Crystal record: PtTaF6 (C2/m)

PtTaF6 was modelled from PdTaF6 (P-1) by replacing Pd by Pt.

r2SCAN+rVV10: meta-GGA DFT (VASP), gave the structure
rev-vdW-DF2: plane-wave DFT (VASP), relaxed for itself

Computing times, on virtual CPUs of a shared Intel Xeon server
Method | k-points | One run
r2SCAN+rVV10 (VASP) | 8×8×8 | 3.8 min on 8 CPUs
rev-vdW-DF2 (VASP) | 8×8×8 | 2.8 min on 12 CPUs
One run is the wall time to compute the 8-atom cell from scratch, at fixed geometry with those k-points, plus any analysis of its bands, orbitals and charges, which differs between methods.

The density of states is a broadened average over interpolated bands, and can be 20% or more from the value at the Fermi level itself.

The crystal is monoclinic (C2/m). Its primitive cell in fractional coordinates:
a, b, c = 5.051, 4.928, 5.051 Å; α, β, γ = 76.01°, 73.59°, 76.01°
F 0.1922 0.7882 0.6426
F 0.8078 0.2118 0.3574
F 0.2865 0.417 0.2865
F 0.7135 0.583 0.7135
F 0.3574 0.2118 0.8078
F 0.6426 0.7882 0.1922
Pt 0 0 0
Ta 0.5 0.5 0.5

Method | Formation energy (eV/atom) | Volume per atom (Å³) | Density of states at E_F (states/eV per atom)
r2SCAN+rVV10 | −2.466 | 14.37 | 0.49
rev-vdW-DF2 | −2.297 | 15.21 | 0.50

It has no band gap in r2SCAN+rVV10, and the states at the Fermi level are mainly Pt d.